Orthorhombic ZrHfSi2 from first principles

This crystal was derived from ZrTiSi2 (Pmm2; itself made from TiSi by substitution) by replacing Ti by Hf.

Quantum ESPRESSO relaxed the cell in PBE, with SPMS 1.0 norm-conserving PBE pseudopotentials, cutoffs of 60 Ry for the orbitals and 240 Ry for the density, and Gaussian smearing of 0.1 eV. That geometry also served for r2SCAN+rVV10 (VASP). A copy was also relaxed with the machine-learned potential PET-OMAD-S.

Computing times, on virtual CPUs of a shared server
Method | k-points | One run
PBE (Quantum ESPRESSO) | 10×10×9 | 2.3 min on 2 CPUs
r2SCAN+rVV10 (VASP) | 10×10×9 | not given
PET-OMAD-S | n/a | under 1 s on 1 CPU
One run is the wall time to compute the 4-atom cell from scratch, at fixed geometry with those k-points, plus any analysis of its bands, orbitals and charges, which differs between methods.

A machine-learned potential finds that this structure, once disturbed, distorts and gains at least 30 meV per atom. The density of states is a broadened average over interpolated bands, and can be 20% or more from the value at the Fermi level itself. The Fermi velocity is from interpolated bands, which at times puts it 10 to 20% too low.

The crystal is orthorhombic (Pmmm). Its primitive cell in POSCAR format:
ZrHfSi2
1.0
3.912 0 0
0 3.819 0
0 0 4.8134
Si Hf Zr
2 1 1
Direct
0 0.5 0.5508
0.5 0.5 0.0508
0.5 0 0.5508
0 0 0.0508

Property | Method and value
Formation energy (eV/atom) | PBE gives −0.503, PET-OMAD-S gives −0.581
Volume per atom (Å³) | PBE gives 17.98, PET-OMAD-S gives 17.32
Density of states at E_F (states/eV per atom) | PBE gives 0.46, r2SCAN+rVV10 gives 0.41
Mean Fermi velocity (10⁵ m/s) | PBE gives 4.1, r2SCAN+rVV10 gives 4.5

It has no band gap in PBE, and the states at the Fermi level are mainly Zr d and Hf d.

At 0 K, PET-OMAD-S finds almost no stiffness against one strain.